Relaxed structures: HfSn4S6Se4

Biaxial strain was applied to HfSn4S6Se4 in the (0001) plane. Positive strain is tensile. Indices refer to the conventional cell of the ordered crystal (P3m1). The atoms and the rest of the lattice relaxed, so that the only stress is the imposed one.

HfSn4S6Se4 (P3m1), relaxed in r2SCAN+D3(BJ)-ATM:
{"group": "P3m1", "cell": {"a": 3.715, "c": 30.487}, "sites": [["Hf", "1a", 0, 0, 0.3957], ["S", "1b", "1/3", "2/3", 0.0485], ["S", "1b", "1/3", "2/3", 0.2431], ["S", "1b", "1/3", "2/3", 0.6517], ["S", "1b", "1/3", "2/3", 0.8542], ["S", "1c", "2/3", "1/3", 0.1484], ["S", "1c", "2/3", "1/3", 0.9538], ["Se", "1b", "1/3", "2/3", 0.4474], ["Se", "1c", "2/3", "1/3", 0.3442], ["Se", "1c", "2/3", "1/3", 0.5514], ["Se", "1c", "2/3", "1/3", 0.7541], ["Sn", "1a", 0, 0, 0.0011], ["Sn", "1a", 0, 0, 0.1957], ["Sn", "1a", 0, 0, 0.604], ["Sn", "1a", 0, 0, 0.8066]]}

HfSn4S6Se4 (P3m1), -1.5% biaxial strain in the (0001) plane, relaxed in r2SCAN+D3(BJ):
{"group": "P3m1", "cell": {"a": 3.656, "c": 30.563}, "sites": [["Hf", "1a", 0, 0, 0.3958], ["S", "1b", "1/3", "2/3", 0.0491], ["S", "1b", "1/3", "2/3", 0.2439], ["S", "1b", "1/3", "2/3", 0.6519], ["S", "1b", "1/3", "2/3", 0.8546], ["S", "1c", "2/3", "1/3", 0.1482], ["S", "1c", "2/3", "1/3", 0.9533], ["Se", "1b", "1/3", "2/3", 0.4481], ["Se", "1c", "2/3", "1/3", 0.3436], ["Se", "1c", "2/3", "1/3", 0.5507], ["Se", "1c", "2/3", "1/3", 0.7535], ["Sn", "1a", 0, 0, 0.0012], ["Sn", "1a", 0, 0, 0.196], ["Sn", "1a", 0, 0, 0.6038], ["Sn", "1a", 0, 0, 0.8065]]}

HfSn4S6Se4 (P3m1), -1.5% biaxial strain in the (0001) plane, relaxed in rVV10:
{"group": "P3m1", "cell": {"a": 3.734, "c": 30.157}, "sites": [["Hf", "1a", 0, 0, 0.3952], ["S", "1b", "1/3", "2/3", 0.0506], ["S", "1b", "1/3", "2/3", 0.2444], ["S", "1b", "1/3", "2/3", 0.6547], ["S", "1b", "1/3", "2/3", 0.8572], ["S", "1c", "2/3", "1/3", 0.1454], ["S", "1c", "2/3", "1/3", 0.9517], ["Se", "1b", "1/3", "2/3", 0.4488], ["Se", "1c", "2/3", "1/3", 0.3418], ["Se", "1c", "2/3", "1/3", 0.5497], ["Se", "1c", "2/3", "1/3", 0.7523], ["Sn", "1a", 0, 0, 0.0011], ["Sn", "1a", 0, 0, 0.1948], ["Sn", "1a", 0, 0, 0.6048], ["Sn", "1a", 0, 0, 0.8074]]}

HfSn4S6Se4 (P3m1), -1.5% biaxial strain in the (0001) plane, relaxed in r2SCAN+D3(BJ)-ATM:
{"group": "P3m1", "cell": {"a": 3.66, "c": 30.803}, "sites": [["Hf", "1a", 0, 0, 0.3959], ["S", "1b", "1/3", "2/3", 0.0487], ["S", "1b", "1/3", "2/3", 0.2436], ["S", "1b", "1/3", "2/3", 0.6514], ["S", "1b", "1/3", "2/3", 0.8541], ["S", "1c", "2/3", "1/3", 0.1486], ["S", "1c", "2/3", "1/3", 0.9538], ["Se", "1b", "1/3", "2/3", 0.4478], ["Se", "1c", "2/3", "1/3", 0.3441], ["Se", "1c", "2/3", "1/3", 0.551], ["Se", "1c", "2/3", "1/3", 0.7538], ["Sn", "1a", 0, 0, 0.0012], ["Sn", "1a", 0, 0, 0.1961], ["Sn", "1a", 0, 0, 0.6036], ["Sn", "1a", 0, 0, 0.8064]]}

HfSn4S6Se4 (P3m1), -0.75% biaxial strain in the (0001) plane, relaxed in r2SCAN+D3(BJ):
{"group": "P3m1", "cell": {"a": 3.684, "c": 30.401}, "sites": [["Hf", "1a", 0, 0, 0.3955], ["S", "1b", "1/3", "2/3", 0.0491], ["S", "1b", "1/3", "2/3", 0.2434], ["S", "1b", "1/3", "2/3", 0.6521], ["S", "1b", "1/3", "2/3", 0.8549], ["S", "1c", "2/3", "1/3", 0.1478], ["S", "1c", "2/3", "1/3", 0.9535], ["Se", "1b", "1/3", "2/3", 0.4478], ["Se", "1c", "2/3", "1/3", 0.3435], ["Se", "1c", "2/3", "1/3", 0.551], ["Se", "1c", "2/3", "1/3", 0.7539], ["Sn", "1a", 0, 0, 0.0012], ["Sn", "1a", 0, 0, 0.1955], ["Sn", "1a", 0, 0, 0.604], ["Sn", "1a", 0, 0, 0.8069]]}

HfSn4S6Se4 (P3m1), -0.75% biaxial strain in the (0001) plane, relaxed in rVV10:
{"group": "P3m1", "cell": {"a": 3.762, "c": 29.958}, "sites": [["Hf", "1a", 0, 0, 0.3951], ["S", "1b", "1/3", "2/3", 0.0507], ["S", "1b", "1/3", "2/3", 0.2441], ["S", "1b", "1/3", "2/3", 0.6549], ["S", "1b", "1/3", "2/3", 0.8574], ["S", "1c", "2/3", "1/3", 0.1451], ["S", "1c", "2/3", "1/3", 0.9517], ["Se", "1b", "1/3", "2/3", 0.4486], ["Se", "1c", "2/3", "1/3", 0.3417], ["Se", "1c", "2/3", "1/3", 0.5498], ["Se", "1c", "2/3", "1/3", 0.7525], ["Sn", "1a", 0, 0, 0.0011], ["Sn", "1a", 0, 0, 0.1945], ["Sn", "1a", 0, 0, 0.605], ["Sn", "1a", 0, 0, 0.8076]]}

HfSn4S6Se4 (P3m1), -0.75% biaxial strain in the (0001) plane, relaxed in r2SCAN+D3(BJ)-ATM:
{"group": "P3m1", "cell": {"a": 3.687, "c": 30.646}, "sites": [["Hf", "1a", 0, 0, 0.3956], ["S", "1b", "1/3", "2/3", 0.0487], ["S", "1b", "1/3", "2/3", 0.2432], ["S", "1b", "1/3", "2/3", 0.6516], ["S", "1b", "1/3", "2/3", 0.8544], ["S", "1c", "2/3", "1/3", 0.1483], ["S", "1c", "2/3", "1/3", 0.9539], ["Se", "1b", "1/3", "2/3", 0.4474], ["Se", "1c", "2/3", "1/3", 0.344], ["Se", "1c", "2/3", "1/3", 0.5512], ["Se", "1c", "2/3", "1/3", 0.7541], ["Sn", "1a", 0, 0, 0.0013], ["Sn", "1a", 0, 0, 0.1957], ["Sn", "1a", 0, 0, 0.6038], ["Sn", "1a", 0, 0, 0.8067]]}

HfSn4S6Se4 (P3m1), +0.75% biaxial strain in the (0001) plane, relaxed in r2SCAN+D3(BJ):
{"group": "P3m1", "cell": {"a": 3.74, "c": 30.082}, "sites": [["Hf", "1a", 0, 0, 0.3955], ["S", "1b", "1/3", "2/3", 0.0488], ["S", "1b", "1/3", "2/3", 0.2429], ["S", "1b", "1/3", "2/3", 0.6524], ["S", "1b", "1/3", "2/3", 0.8549], ["S", "1c", "2/3", "1/3", 0.1476], ["S", "1c", "2/3", "1/3", 0.9535], ["Se", "1b", "1/3", "2/3", 0.4475], ["Se", "1c", "2/3", "1/3", 0.3437], ["Se", "1c", "2/3", "1/3", 0.5514], ["Se", "1c", "2/3", "1/3", 0.754], ["Sn", "1a", 0, 0, 0.0011], ["Sn", "1a", 0, 0, 0.1952], ["Sn", "1a", 0, 0, 0.6044], ["Sn", "1a", 0, 0, 0.807]]}

HfSn4S6Se4 (P3m1), +0.75% biaxial strain in the (0001) plane, relaxed in rVV10:
{"group": "P3m1", "cell": {"a": 3.819, "c": 29.545}, "sites": [["Hf", "1a", 0, 0, 0.3949], ["S", "1b", "1/3", "2/3", 0.0505], ["S", "1b", "1/3", "2/3", 0.2433], ["S", "1b", "1/3", "2/3", 0.6559], ["S", "1b", "1/3", "2/3", 0.858], ["S", "1c", "2/3", "1/3", 0.1442], ["S", "1c", "2/3", "1/3", 0.9514], ["Se", "1b", "1/3", "2/3", 0.4484], ["Se", "1c", "2/3", "1/3", 0.3417], ["Se", "1c", "2/3", "1/3", 0.5505], ["Se", "1c", "2/3", "1/3", 0.7528], ["Sn", "1a", 0, 0, 0.0009], ["Sn", "1a", 0, 0, 0.1936], ["Sn", "1a", 0, 0, 0.6058], ["Sn", "1a", 0, 0, 0.8081]]}

HfSn4S6Se4 (P3m1), +0.75% biaxial strain in the (0001) plane, relaxed in r2SCAN+D3(BJ)-ATM:
{"group": "P3m1", "cell": {"a": 3.743, "c": 30.317}, "sites": [["Hf", "1a", 0, 0, 0.3956], ["S", "1b", "1/3", "2/3", 0.0484], ["S", "1b", "1/3", "2/3", 0.2426], ["S", "1b", "1/3", "2/3", 0.6519], ["S", "1b", "1/3", "2/3", 0.8546], ["S", "1c", "2/3", "1/3", 0.148], ["S", "1c", "2/3", "1/3", 0.9539], ["Se", "1b", "1/3", "2/3", 0.4472], ["Se", "1c", "2/3", "1/3", 0.3441], ["Se", "1c", "2/3", "1/3", 0.5517], ["Se", "1c", "2/3", "1/3", 0.7544], ["Sn", "1a", 0, 0, 0.0011], ["Sn", "1a", 0, 0, 0.1953], ["Sn", "1a", 0, 0, 0.6043], ["Sn", "1a", 0, 0, 0.807]]}

HfSn4S6Se4 (P3m1), +1.5% biaxial strain in the (0001) plane, relaxed in r2SCAN+D3(BJ):
{"group": "P3m1", "cell": {"a": 3.768, "c": 29.908}, "sites": [["Hf", "1a", 0, 0, 0.3955], ["S", "1b", "1/3", "2/3", 0.0486], ["S", "1b", "1/3", "2/3", 0.2426], ["S", "1b", "1/3", "2/3", 0.6527], ["S", "1b", "1/3", "2/3", 0.8551], ["S", "1c", "2/3", "1/3", 0.1473], ["S", "1c", "2/3", "1/3", 0.9534], ["Se", "1b", "1/3", "2/3", 0.4474], ["Se", "1c", "2/3", "1/3", 0.3438], ["Se", "1c", "2/3", "1/3", 0.5517], ["Se", "1c", "2/3", "1/3", 0.7542], ["Sn", "1a", 0, 0, 0.0009], ["Sn", "1a", 0, 0, 0.1949], ["Sn", "1a", 0, 0, 0.6047], ["Sn", "1a", 0, 0, 0.8071]]}

HfSn4S6Se4 (P3m1), +1.5% biaxial strain in the (0001) plane, relaxed in rVV10:
{"group": "P3m1", "cell": {"a": 3.848, "c": 29.321}, "sites": [["Hf", "1a", 0, 0, 0.395], ["S", "1b", "1/3", "2/3", 0.0504], ["S", "1b", "1/3", "2/3", 0.2429], ["S", "1b", "1/3", "2/3", 0.6565], ["S", "1b", "1/3", "2/3", 0.8582], ["S", "1c", "2/3", "1/3", 0.1437], ["S", "1c", "2/3", "1/3", 0.9511], ["Se", "1b", "1/3", "2/3", 0.4485], ["Se", "1c", "2/3", "1/3", 0.3417], ["Se", "1c", "2/3", "1/3", 0.5509], ["Se", "1c", "2/3", "1/3", 0.7528], ["Sn", "1a", 0, 0, 0.0007], ["Sn", "1a", 0, 0, 0.1932], ["Sn", "1a", 0, 0, 0.6063], ["Sn", "1a", 0, 0, 0.8082]]}

HfSn4S6Se4 (P3m1), +1.5% biaxial strain in the (0001) plane, relaxed in r2SCAN+D3(BJ)-ATM:
{"group": "P3m1", "cell": {"a": 3.771, "c": 30.139}, "sites": [["Hf", "1a", 0, 0, 0.3956], ["S", "1b", "1/3", "2/3", 0.0482], ["S", "1b", "1/3", "2/3", 0.2423], ["S", "1b", "1/3", "2/3", 0.6522], ["S", "1b", "1/3", "2/3", 0.8546], ["S", "1c", "2/3", "1/3", 0.1478], ["S", "1c", "2/3", "1/3", 0.9538], ["Se", "1b", "1/3", "2/3", 0.4471], ["Se", "1c", "2/3", "1/3", 0.3442], ["Se", "1c", "2/3", "1/3", 0.5521], ["Se", "1c", "2/3", "1/3", 0.7546], ["Sn", "1a", 0, 0, 0.0009], ["Sn", "1a", 0, 0, 0.1949], ["Sn", "1a", 0, 0, 0.6046], ["Sn", "1a", 0, 0, 0.8071]]}

HfSn4S6Se4 (P3m1), +1.5% biaxial strain in the (0001) plane, other dimensions held, relaxed in r2SCAN+D3(BJ):
{"group": "P3m1", "cell": {"a": 3.768, "c": 30.244}, "sites": [["Hf", "1a", 0, 0, 0.3956], ["S", "1b", "1/3", "2/3", 0.0482], ["S", "1b", "1/3", "2/3", 0.2424], ["S", "1b", "1/3", "2/3", 0.6519], ["S", "1b", "1/3", "2/3", 0.8544], ["S", "1c", "2/3", "1/3", 0.1481], ["S", "1c", "2/3", "1/3", 0.954], ["Se", "1b", "1/3", "2/3", 0.447], ["Se", "1c", "2/3", "1/3", 0.3444], ["Se", "1c", "2/3", "1/3", 0.552], ["Se", "1c", "2/3", "1/3", 0.7546], ["Sn", "1a", 0, 0, 0.001], ["Sn", "1a", 0, 0, 0.1951], ["Sn", "1a", 0, 0, 0.6044], ["Sn", "1a", 0, 0, 0.807]]}

HfSn4S6Se4 (P3m1), +1.5% biaxial strain in the (0001) plane, other dimensions held, relaxed in rVV10:
{"group": "P3m1", "cell": {"a": 3.848, "c": 29.755}, "sites": [["Hf", "1a", 0, 0, 0.3948], ["S", "1b", "1/3", "2/3", 0.0501], ["S", "1b", "1/3", "2/3", 0.2426], ["S", "1b", "1/3", "2/3", 0.6553], ["S", "1b", "1/3", "2/3", 0.8575], ["S", "1c", "2/3", "1/3", 0.1446], ["S", "1c", "2/3", "1/3", 0.9522], ["Se", "1b", "1/3", "2/3", 0.4475], ["Se", "1c", "2/3", "1/3", 0.3422], ["Se", "1c", "2/3", "1/3", 0.5511], ["Se", "1c", "2/3", "1/3", 0.7534], ["Sn", "1a", 0, 0, 0.0011], ["Sn", "1a", 0, 0, 0.1935], ["Sn", "1a", 0, 0, 0.6058], ["Sn", "1a", 0, 0, 0.8081]]}

HfSn4S6Se4 (P3m1), +1.5% biaxial strain in the (0001) plane, other dimensions held, relaxed in r2SCAN+D3(BJ)-ATM:
{"group": "P3m1", "cell": {"a": 3.771, "c": 30.487}, "sites": [["Hf", "1a", 0, 0, 0.3957], ["S", "1b", "1/3", "2/3", 0.0478], ["S", "1b", "1/3", "2/3", 0.2422], ["S", "1b", "1/3", "2/3", 0.6514], ["S", "1b", "1/3", "2/3", 0.8539], ["S", "1c", "2/3", "1/3", 0.1487], ["S", "1c", "2/3", "1/3", 0.9543], ["Se", "1b", "1/3", "2/3", 0.4467], ["Se", "1c", "2/3", "1/3", 0.3449], ["Se", "1c", "2/3", "1/3", 0.5523], ["Se", "1c", "2/3", "1/3", 0.7548], ["Sn", "1a", 0, 0, 0.001], ["Sn", "1a", 0, 0, 0.1954], ["Sn", "1a", 0, 0, 0.6043], ["Sn", "1a", 0, 0, 0.8068]]}
